Relaxed structures: CaMg2MnSe4

In CaMg2MnSe4, every Mn atom was replaced by Cr, Ni or Cd. Each began in the structure of CaMg2MnSe4, and the atoms and the lattice relaxed within its symmetry.

CaMg2CrSe4 (Fmmm), spin-polarized, not the ground state, relaxed in PBEsol (VASP) (doubtful: it relaxed to a cell whose proportions differ from the given one's by over 8%):
{"group": "Fmmm", "cell": {"a": 7.874, "b": 7.876, "c": 10.832}, "sites": [["Ca", "4a", 0, 0, 0], ["Cr", "4b", 0, 0, 0.5], ["Mg", "8f", 0.25, 0.25, 0.25], ["Se", "8e", 0.25, 0.25, 0], ["Se", "8i", 0, 0, 0.267]]}

CaMg2CrSe4 (started in Fmmm), spin-polarized, not the ground state, relaxed in r2SCAN (VASP):
{"group": "I4/mmm", "cell": {"a": 5.644, "c": 10.891}, "sites": [["Ca", "2a", 0, 0, 0], ["Cr", "2b", 0, 0, 0.5], ["Mg", "4d", 0, 0.5, 0.25], ["Se", "4c", 0, 0.5, 0], ["Se", "4e", 0, 0, 0.2657]]}

CaMg2NiSe4 (Fmmm), spin-polarized, unstable to distortion according to a learned potential, relaxed in PBEsol (VASP) (doubtful: it relaxed to a cell whose proportions differ from the given one's by over 8%):
{"group": "Fmmm", "cell": {"a": 7.797, "b": 7.799, "c": 10.665}, "sites": [["Ca", "4a", 0, 0, 0], ["Mg", "8f", 0.25, 0.25, 0.25], ["Ni", "4b", 0, 0, 0.5], ["Se", "8e", 0.25, 0.25, 0], ["Se", "8i", 0, 0, 0.276]]}

CaMg2NiSe4 (Fmmm), spin-polarized, unstable to distortion according to a learned potential, relaxed in r2SCAN (VASP):
{"group": "Fmmm", "cell": {"a": 7.89, "b": 7.891, "c": 10.79}, "sites": [["Ca", "4a", 0, 0, 0], ["Mg", "8f", 0.25, 0.25, 0.25], ["Ni", "4b", 0, 0, 0.5], ["Se", "8e", 0.25, 0.25, 0], ["Se", "8i", 0, 0, 0.2719]]}

CaMg2CdSe4 (started in Fmmm), relaxed in PBEsol (VASP) (doubtful: it relaxed to a cell whose proportions differ from the given one's by over 8%):
{"group": "I4/mmm", "cell": {"a": 5.649, "c": 11.181}, "sites": [["Ca", "2a", 0, 0, 0], ["Cd", "2b", 0, 0, 0.5], ["Mg", "4d", 0, 0.5, 0.25], ["Se", "4c", 0, 0.5, 0], ["Se", "4e", 0, 0, 0.2565]]}

CaMg2CdSe4 (started in Fmmm), relaxed in r2SCAN (VASP):
{"group": "I4/mmm", "cell": {"a": 5.691, "c": 11.255}, "sites": [["Ca", "2a", 0, 0, 0], ["Cd", "2b", 0, 0, 0.5], ["Mg", "4d", 0, 0.5, 0.25], ["Se", "4c", 0, 0.5, 0], ["Se", "4e", 0, 0, 0.2562]]}

CaMg2CdSe4 (Fmmm), held on the lattice of CaMg2MnSe4, relaxed in HSE06 (VASP):
{"group": "Fmmm", "cell": {"a": 7.959, "b": 7.962, "c": 11.067}, "sites": [["Ca", "4a", 0, 0, 0], ["Cd", "4b", 0, 0, 0.5], ["Mg", "8f", 0.25, 0.25, 0.25], ["Se", "8e", 0.25, 0.25, 0], ["Se", "8i", 0, 0, 0.2561]]}

CaMg2CdSe4 (Fmmm), held on the lattice of CaMg2MnSe4, relaxed in PBEsol (VASP) (doubtful: it relaxed to a cell whose proportions differ from the given one's by over 8%):
{"group": "Fmmm", "cell": {"a": 7.883, "b": 7.889, "c": 10.937}, "sites": [["Ca", "4a", 0, 0, 0], ["Cd", "4b", 0, 0, 0.5], ["Mg", "8f", 0.25, 0.25, 0.25], ["Se", "8e", 0.25, 0.25, 0], ["Se", "8i", 0, 0, 0.2559]]}

CaMg2CdSe4 (Fmmm), held on the lattice of CaMg2MnSe4, relaxed in r2SCAN (VASP):
{"group": "Fmmm", "cell": {"a": 7.961, "b": 7.963, "c": 11.05}, "sites": [["Ca", "4a", 0, 0, 0], ["Cd", "4b", 0, 0, 0.5], ["Mg", "8f", 0.25, 0.25, 0.25], ["Se", "8e", 0.25, 0.25, 0], ["Se", "8i", 0, 0, 0.2558]]}
